Relaxed structures: WAlO4

In WAlO4, one W atom in 4 was replaced by Sn, Te or Au. All runs used one cell of 24 atoms, in which the atoms and the lattice relaxed.

WAlO4 (Cmmm), relaxed in LDA (SIESTA):
{"group": "Cmmm", "cell": {"a": 6.307, "b": 6.577, "c": 2.802}, "sites": [["Al", "2a", 0, 0, 0], ["O", "4h", 0.1986, 0, 0.5], ["O", "4i", 0, 0.2851, 0], ["W", "2c", 0, 0.5, 0.5]]}

Sn substituting for W in WAlO4 (Cmmm), 1 in 4, relaxed in r2SCAN (VASP):
{"group": "Immm", "cell": {"a": 6.343, "b": 6.566, "c": 11.665}, "sites": [["Al", "4i", 0, 0, 0.128], ["Al", "4i", 0, 0, 0.3788], ["O", "4e", 0.1976, 0, 0], ["O", "4f", 0.1877, 0, 0.5], ["O", "8l", 0, 0.2864, 0.3737], ["O", "8l", 0, 0.2952, 0.1353], ["O", "8m", 0.1972, 0, 0.2484], ["Sn", "2d", 0, 0.5, 0], ["W", "2b", 0, 0.5, 0.5], ["W", "4j", 0, 0.5, 0.2589]]}

Sn substituting for W in WAlO4 (Cmmm), 1 in 4, relaxed in PBEsol (VASP):
{"group": "Immm", "cell": {"a": 6.35, "b": 6.584, "c": 11.648}, "sites": [["Al", "4i", 0, 0, 0.1279], ["Al", "4i", 0, 0, 0.3783], ["O", "4e", 0.1979, 0, 0], ["O", "4f", 0.1876, 0, 0.5], ["O", "8l", 0, 0.2868, 0.3746], ["O", "8l", 0, 0.2954, 0.1361], ["O", "8m", 0.1975, 0, 0.2483], ["Sn", "2d", 0, 0.5, 0], ["W", "2b", 0, 0.5, 0.5], ["W", "4j", 0, 0.5, 0.2593]]}

Te substituting for W in WAlO4 (Cmmm), 1 in 4, relaxed in r2SCAN (VASP):
{"group": "Immm", "cell": {"a": 6.358, "b": 6.563, "c": 11.773}, "sites": [["Al", "4i", 0, 0, 0.127], ["Al", "4i", 0, 0, 0.3764], ["O", "4e", 0.195, 0, 0], ["O", "4f", 0.1853, 0, 0.5], ["O", "8l", 0, 0.2845, 0.3777], ["O", "8l", 0, 0.2975, 0.1372], ["O", "8m", 0.1971, 0, 0.2472], ["Te", "2d", 0, 0.5, 0], ["W", "2b", 0, 0.5, 0.5], ["W", "4j", 0, 0.5, 0.2614]]}

Te substituting for W in WAlO4 (Cmmm), 1 in 4, relaxed in PBEsol (VASP):
{"group": "Immm", "cell": {"a": 6.374, "b": 6.58, "c": 11.768}, "sites": [["Al", "4i", 0, 0, 0.1273], ["Al", "4i", 0, 0, 0.3763], ["O", "4e", 0.1957, 0, 0], ["O", "4f", 0.184, 0, 0.5], ["O", "8l", 0, 0.2853, 0.3777], ["O", "8l", 0, 0.2969, 0.1392], ["O", "8m", 0.1977, 0, 0.2473], ["Te", "2d", 0, 0.5, 0], ["W", "2b", 0, 0.5, 0.5], ["W", "4j", 0, 0.5, 0.262]]}

Au substituting for W in WAlO4 (Cmmm), 1 in 4, relaxed in r2SCAN (VASP):
{"group": "C2/m", "cell": {"a": 13.455, "b": 6.353, "c": 6.712, "beta": 119.19}, "sites": [["Al", "4i", 0.1207, 0, 0.1164], ["Al", "4i", 0.1287, 0.5, 0.635], ["Au", "2b", 0, 0.5, 0], ["O", "4g", 0, 0.1804, 0], ["O", "4h", 0, 0.3072, 0.5], ["O", "4i", 0.1217, 0, 0.8102], ["O", "4i", 0.1229, 0, 0.4318], ["O", "4i", 0.1473, 0.5, 0.9275], ["O", "4i", 0.1551, 0.5, 0.3894], ["O", "8j", 0.2449, 0.1976, 0.24], ["W", "2c", 0, 0, 0.5], ["W", "4i", 0.2377, 0.5, 0.2426]]}

Au substituting for W in WAlO4 (Cmmm), 1 in 4, relaxed in PBEsol (VASP):
{"group": "C2/m", "cell": {"a": 13.402, "b": 6.354, "c": 6.725, "beta": 119.1}, "sites": [["Al", "4i", 0.1212, 0, 0.1161], ["Al", "4i", 0.1282, 0.5, 0.637], ["Au", "2b", 0, 0.5, 0], ["O", "4g", 0, 0.1813, 0], ["O", "4h", 0, 0.3066, 0.5], ["O", "4i", 0.1218, 0, 0.8098], ["O", "4i", 0.1236, 0, 0.4316], ["O", "4i", 0.145, 0.5, 0.9287], ["O", "4i", 0.1559, 0.5, 0.3927], ["O", "8j", 0.2454, 0.1979, 0.2386], ["W", "2c", 0, 0, 0.5], ["W", "4i", 0.2381, 0.5, 0.245]]}

Au substituting for W in WAlO4 (Cmmm), 1 in 4, relaxed in LDA (SIESTA):
{"group": "C2/m", "cell": {"a": 13.303, "b": 6.299, "c": 6.622, "beta": 118.57}, "sites": [["Al", "4i", 0.122, 0, 0.1173], ["Al", "4i", 0.1277, 0.5, 0.6389], ["Au", "2b", 0, 0.5, 0], ["O", "4g", 0, 0.1806, 0], ["O", "4h", 0, 0.3065, 0.5], ["O", "4i", 0.1223, 0, 0.8107], ["O", "4i", 0.1247, 0, 0.4304], ["O", "4i", 0.1427, 0.5, 0.9296], ["O", "4i", 0.156, 0.5, 0.3947], ["O", "8j", 0.2457, 0.1974, 0.2367], ["W", "2c", 0, 0, 0.5], ["W", "4i", 0.2398, 0.5, 0.2479]]}
